Relaxed structures: NaCrF6

Films of NaCrF6 with (001) faces were cut to different thicknesses. Each has the bulk's composition, and bare surfaces. Indices refer to the conventional cell of the ordered crystal (Fm-3m). The in-plane lattice was held at the bulk's, and all atoms relaxed.

NaCrF6 (Fm-3m), spin-polarized, relaxed in r2SCAN:
{"group": "Fm-3m", "cell": {"a": 8.065}, "sites": [["Cr", "4b", 0, 0, 0.5], ["F", "24e", 0, 0, 0.281], ["Na", "4a", 0, 0, 0]]}

NaCrF6 (Fm-3m), spin-polarized, relaxed in PBEsol:
{"group": "Fm-3m", "cell": {"a": 8.136}, "sites": [["Cr", "4b", 0, 0, 0.5], ["F", "24e", 0, 0, 0.2828], ["Na", "4a", 0, 0, 0]]}

NaCrF6 (Fm-3m), spin-polarized, relaxed in r2SCAN+rVV10:
{"group": "Fm-3m", "cell": {"a": 8.011}, "sites": [["Cr", "4b", 0, 0, 0.5], ["F", "24e", 0, 0, 0.2798], ["Na", "4a", 0, 0, 0]]}

The (001) surface of NaCrF6 (Fm-3m), 4.1 Å film, spin-polarized, relaxed in r2SCAN:
8
Lattice="5.702 0 0 0 5.702 0 0 0 16.5336" pbc="T T F"
F 0 0 6.547
Cr 0 0 8.267
F 1.268 1.268 8.267
F 4.434 1.268 8.267
Na 2.851 2.851 8.267
F 1.268 4.434 8.267
F 4.434 4.434 8.267
F 0 0 9.987

The (001) surface of NaCrF6 (Fm-3m), 4.1 Å film, spin-polarized, relaxed in PBEsol:
8
Lattice="5.7531 0 0 0 5.7531 0 0 0 16.5336" pbc="T T F"
F 0 0 6.539
Cr 0 0 8.267
F 1.268 1.268 8.267
F 4.485 1.268 8.267
Na 2.877 2.877 8.267
F 1.268 4.485 8.267
F 4.485 4.485 8.267
F 0 0 9.995

The (001) surface of NaCrF6 (Fm-3m), 4.1 Å film, spin-polarized, relaxed in r2SCAN+rVV10:
8
Lattice="5.665 0 0 0 5.665 0 0 0 16.5336" pbc="T T F"
F 0 0 6.548
Cr 0 0 8.267
F 1.266 1.266 8.267
F 4.399 1.266 8.267
Na 2.832 2.832 8.267
F 1.266 4.399 8.267
F 4.399 4.399 8.267
F 0 0 9.986

The (001) surface of NaCrF6 (Fm-3m), 8.1 Å film, spin-polarized, relaxed in r2SCAN:
16
Lattice="5.702 0 0 0 5.702 0 0 0 20.6016" pbc="T T F"
F 0 0 6.43
Cr 0 0 8.138
F 1.261 1.261 8.172
F 4.441 1.261 8.172
F 1.261 4.441 8.172
F 4.441 4.441 8.172
Na 2.851 2.851 8.437
F 0 0 9.901
F 2.851 2.851 10.701
Na 0 0 12.164
F 1.59 1.59 12.43
F 4.112 1.59 12.43
F 1.59 4.112 12.43
F 4.112 4.112 12.43
Cr 2.851 2.851 12.464
F 2.851 2.851 14.171

The (001) surface of NaCrF6 (Fm-3m), 8.1 Å film, spin-polarized, relaxed in PBEsol:
16
Lattice="5.7531 0 0 0 5.7531 0 0 0 20.6016" pbc="T T F"
F 0 0 6.391
Cr 0 0 8.112
F 1.258 1.258 8.143
F 4.495 1.258 8.143
F 1.258 4.495 8.143
F 4.495 4.495 8.143
Na 2.877 2.877 8.451
F 0 0 9.891
F 2.877 2.877 10.711
Na 0 0 12.151
F 1.618 1.618 12.459
F 4.135 1.618 12.459
Cr 2.877 2.877 12.49
F 1.618 4.135 12.459
F 4.135 4.135 12.459
F 2.877 2.877 14.21

The (001) surface of NaCrF6 (Fm-3m), 8.1 Å film, spin-polarized, relaxed in r2SCAN+rVV10:
16
Lattice="5.665 0 0 0 5.665 0 0 0 20.6016" pbc="T T F"
F 0 0 6.45
Cr 0 0 8.156
F 1.26 1.26 8.191
F 4.405 1.26 8.191
F 1.26 4.405 8.191
F 4.405 4.405 8.191
Na 2.832 2.832 8.439
F 0 0 9.917
F 2.832 2.832 10.684
Na 0 0 12.163
F 1.573 1.573 12.411
F 4.092 1.573 12.411
Cr 2.832 2.832 12.445
F 1.573 4.092 12.411
F 4.092 4.092 12.411
F 2.832 2.832 14.152

The (001) surface of NaCrF6 (Fm-3m), 12.2 Å film, spin-polarized, relaxed in r2SCAN:
24
Lattice="5.702 0 0 0 5.702 0 0 0 24.6697" pbc="T T F"
F 0 0 6.499
Cr 0 0 8.213
F 1.259 1.259 8.229
F 4.443 1.259 8.229
F 1.259 4.443 8.229
F 4.443 4.443 8.229
Na 2.851 2.851 8.358
F 0 0 9.97
F 2.851 2.851 10.56
Na 0 0 12.335
F 1.604 1.604 12.335
F 4.098 1.604 12.335
Cr 2.851 2.851 12.335
F 1.604 4.098 12.335
F 4.098 4.098 12.335
F 2.851 2.851 14.11
F 0 0 14.7
Na 2.851 2.851 16.311
F 1.259 1.259 16.441
F 4.443 1.259 16.441
F 1.259 4.443 16.441
F 4.443 4.443 16.441
Cr 0 0 16.457
F 0 0 18.17

The (001) surface of NaCrF6 (Fm-3m), 12.2 Å film, spin-polarized, relaxed in PBEsol:
24
Lattice="5.7531 0 0 0 5.7531 0 0 0 24.6697" pbc="T T F"
F 0 0 6.427
Cr 0 0 8.153
F 1.258 1.258 8.166
F 4.495 1.258 8.166
F 1.258 4.495 8.166
F 4.495 4.495 8.166
Na 2.877 2.877 8.343
F 0 0 9.919
F 2.877 2.877 10.565
Na 0 0 12.335
F 1.625 1.625 12.335
F 4.128 1.625 12.335
Cr 2.877 2.877 12.335
F 1.625 4.128 12.335
F 4.128 4.128 12.335
F 2.877 2.877 14.105
F 0 0 14.75
Na 2.877 2.877 16.326
Cr 0 0 16.517
F 1.258 1.258 16.504
F 4.495 1.258 16.504
F 1.258 4.495 16.504
F 4.495 4.495 16.504
F 0 0 18.242

The (001) surface of NaCrF6 (Fm-3m), 12.2 Å film, spin-polarized, relaxed in r2SCAN+rVV10:
24
Lattice="5.665 0 0 0 5.665 0 0 0 24.6697" pbc="T T F"
F 0 0 6.542
Cr 0 0 8.255
F 1.258 1.258 8.27
F 4.407 1.258 8.27
F 1.258 4.407 8.27
F 4.407 4.407 8.27
Na 2.832 2.832 8.373
F 0 0 10.01
F 2.832 2.832 10.561
Na 0 0 12.335
F 1.587 1.587 12.335
F 4.078 1.587 12.335
Cr 2.832 2.832 12.335
F 1.587 4.078 12.335
F 4.078 4.078 12.335
F 2.832 2.832 14.109
F 0 0 14.66
Na 2.832 2.832 16.297
Cr 0 0 16.415
F 1.258 1.258 16.4
F 4.407 1.258 16.4
F 1.258 4.407 16.4
F 4.407 4.407 16.4
F 0 0 18.128
